Relaxed structures: GaB5As6

One point defect at a time was put into GaB5As6: B vacancy (site 3 of 3); B-on-As antisite (site 3 of 4); Ga-on-As antisite (site 3 of 4). The perfect cell has 24 atoms. Its lattice was held, and the atoms relaxed.

GaB5As6 (Pmm2), relaxed in LDA (GPAW):
{"group": "Pmm2", "cell": {"a": 3.435, "b": 10.412, "c": 4.896}, "sites": [["As", "1b", 0, 0.5, 0.2569], ["As", "1c", 0.5, 0, 0.6838], ["As", "2g", 0, 0.1902, 0.2638], ["As", "2h", 0.5, 0.3385, 0.7608], ["B", "1d", 0.5, 0.5, 0.5043], ["B", "2g", 0, 0.3429, 0.0036], ["B", "2h", 0.5, 0.1803, 0.4984], ["Ga", "1a", 0, 0, 0.0018]]}

A neutral B vacancy (site 3 of 3) in GaB5As6 (Pmm2), 24-atom cell, relaxed in r2SCAN (VASP):
{"group": "Amm2", "cell": {"a": 10.503, "b": 6.947, "c": 9.889}, "sites": [["As", "2a", 0, 0, 0.4087], ["As", "2a", 0, 0, 0.9044], ["As", "4c", 0.3374, 0, 0.3725], ["As", "4c", 0.3384, 0, 0.867], ["As", "4e", 0.5, 0.2333, 0.1275], ["As", "8f", 0.1895, 0.2491, 0.1177], ["B", "2b", 0.5, 0, 0.9929], ["B", "4c", 0.1802, 0, 0.9991], ["B", "4c", 0.1828, 0, 0.5013], ["B", "8f", 0.3416, 0.2447, 0.2488], ["Ga", "4d", 0, 0.2467, 0.2475]]}

A neutral B vacancy (site 3 of 3) in GaB5As6 (Pmm2), 24-atom cell, relaxed in PBEsol (Quantum ESPRESSO):
{"group": "Amm2", "cell": {"a": 10.491, "b": 6.927, "c": 9.868}, "sites": [["As", "2a", 0, 0, 0.4113], ["As", "2a", 0, 0, 0.9066], ["As", "4c", 0.339, 0, 0.8675], ["As", "4c", 0.3416, 0, 0.3728], ["As", "4e", 0.5, 0.2416, 0.1243], ["As", "8f", 0.1911, 0.2492, 0.1179], ["B", "2b", 0.5, 0, 0.995], ["B", "4c", 0.181, 0, 0.9993], ["B", "4c", 0.1847, 0, 0.5007], ["B", "8f", 0.3432, 0.2461, 0.2491], ["Ga", "4d", 0, 0.2463, 0.2461]]}

A neutral B vacancy (site 3 of 3) in GaB5As6 (Pmm2), 24-atom cell, relaxed in LDA (GPAW):
{"group": "Amm2", "cell": {"a": 10.412, "b": 6.871, "c": 9.793}, "sites": [["As", "2a", 0, 0, 0.4127], ["As", "2a", 0, 0, 0.9075], ["As", "4c", 0.3391, 0, 0.8672], ["As", "4c", 0.3414, 0, 0.3726], ["As", "4e", 0.5, 0.2407, 0.1244], ["As", "8f", 0.1919, 0.2491, 0.1176], ["B", "2b", 0.5, 0, 0.9946], ["B", "4c", 0.1813, 0, 0.9992], ["B", "4c", 0.185, 0, 0.501], ["B", "8f", 0.3434, 0.2459, 0.2491], ["Ga", "4d", 0, 0.246, 0.2459]]}

A neutral B-on-As antisite (site 3 of 4) in GaB5As6 (Pmm2), 24-atom cell, relaxed in r2SCAN (VASP):
{"group": "Amm2", "cell": {"a": 10.503, "b": 6.947, "c": 9.889}, "sites": [["As", "2b", 0.5, 0, 0.8707], ["As", "4c", 0.1919, 0, 0.8688], ["As", "4c", 0.2012, 0, 0.3683], ["As", "4d", 0, 0.25, 0.158], ["As", "8f", 0.3459, 0.2497, 0.1198], ["B", "2b", 0.5, 0, 0.3633], ["B", "4c", 0.345, 0, 0.9995], ["B", "4c", 0.3663, 0, 0.4941], ["B", "4e", 0.5, 0.2214, 0.2615], ["B", "8f", 0.1841, 0.2497, 0.7495], ["Ga", "2a", 0, 0, 0.4927], ["Ga", "2a", 0, 0, 0.9956]]}

A neutral B-on-As antisite (site 3 of 4) in GaB5As6 (Pmm2), 24-atom cell, relaxed in PBEsol (Quantum ESPRESSO):
{"group": "Amm2", "cell": {"a": 10.491, "b": 6.927, "c": 9.868}, "sites": [["As", "2b", 0.5, 0, 0.8699], ["As", "4c", 0.1932, 0, 0.8686], ["As", "4c", 0.2034, 0, 0.3683], ["As", "4d", 0, 0.2498, 0.6599], ["As", "8f", 0.3466, 0.2498, 0.6197], ["B", "2b", 0.5, 0, 0.3638], ["B", "4c", 0.3456, 0, 0], ["B", "4c", 0.3687, 0, 0.4935], ["B", "4e", 0.5, 0.221, 0.2623], ["B", "8f", 0.185, 0.2498, 0.7493], ["Ga", "2a", 0, 0, 0.4905], ["Ga", "2a", 0, 0, 0.9944]]}

A neutral B-on-As antisite (site 3 of 4) in GaB5As6 (Pmm2), 24-atom cell, relaxed in LDA (GPAW):
{"group": "Amm2", "cell": {"a": 10.412, "b": 6.871, "c": 9.793}, "sites": [["As", "2b", 0.5, 0, 0.87], ["As", "4c", 0.1939, 0, 0.8683], ["As", "4c", 0.2041, 0, 0.3682], ["As", "4d", 0, 0.2496, 0.6609], ["As", "8f", 0.3467, 0.2499, 0.6197], ["B", "2b", 0.5, 0, 0.3637], ["B", "4c", 0.3457, 0, 0.9999], ["B", "4c", 0.3686, 0, 0.4936], ["B", "4e", 0.5, 0.2216, 0.2619], ["B", "8f", 0.1852, 0.2498, 0.7494], ["Ga", "2a", 0, 0, 0.4901], ["Ga", "2a", 0, 0, 0.9944]]}

A neutral Ga-on-As antisite (site 3 of 4) in GaB5As6 (Pmm2), 24-atom cell, relaxed in r2SCAN (VASP):
{"group": "Amm2", "cell": {"a": 10.503, "b": 6.947, "c": 9.889}, "sites": [["As", "2b", 0.5, 0, 0.8704], ["As", "4c", 0.1897, 0, 0.869], ["As", "4c", 0.1933, 0, 0.3683], ["As", "4d", 0, 0.2497, 0.6572], ["As", "8f", 0.3396, 0.2486, 0.62], ["B", "4c", 0.3387, 0, 0.5039], ["B", "4c", 0.3432, 0, 0.998], ["B", "4e", 0.5, 0.2457, 0.744], ["B", "8f", 0.1805, 0.2496, 0.2515], ["Ga", "2a", 0, 0, 0.4969], ["Ga", "2a", 0, 0, 0.9986], ["Ga", "2b", 0.5, 0, 0.3676]]}

A neutral Ga-on-As antisite (site 3 of 4) in GaB5As6 (Pmm2), 24-atom cell, relaxed in PBEsol (Quantum ESPRESSO):
{"group": "Amm2", "cell": {"a": 10.491, "b": 6.927, "c": 9.868}, "sites": [["As", "2b", 0.5, 0, 0.8701], ["As", "4c", 0.1908, 0, 0.8688], ["As", "4c", 0.195, 0, 0.3681], ["As", "4d", 0, 0.2496, 0.6587], ["As", "8f", 0.34, 0.2488, 0.6199], ["B", "4c", 0.3401, 0, 0.5043], ["B", "4c", 0.3438, 0, 0.9985], ["B", "4e", 0.5, 0.2462, 0.7447], ["B", "8f", 0.181, 0.2495, 0.2512], ["Ga", "2a", 0, 0, 0.495], ["Ga", "2a", 0, 0, 0.9972], ["Ga", "2b", 0.5, 0, 0.367]]}

A neutral Ga-on-As antisite (site 3 of 4) in GaB5As6 (Pmm2), 24-atom cell, relaxed in LDA (GPAW):
{"group": "Amm2", "cell": {"a": 10.412, "b": 6.871, "c": 9.793}, "sites": [["As", "2b", 0.5, 0, 0.8701], ["As", "4c", 0.1916, 0, 0.8686], ["As", "4c", 0.1956, 0, 0.3677], ["As", "4d", 0, 0.2494, 0.6599], ["As", "8f", 0.34, 0.2487, 0.6198], ["B", "4c", 0.3387, 0, 0.505], ["B", "4c", 0.3439, 0, 0.9985], ["B", "4e", 0.5, 0.2442, 0.7437], ["B", "8f", 0.1812, 0.2495, 0.2513], ["Ga", "2a", 0, 0, 0.4946], ["Ga", "2a", 0, 0, 0.9972], ["Ga", "2b", 0.5, 0, 0.3668]]}
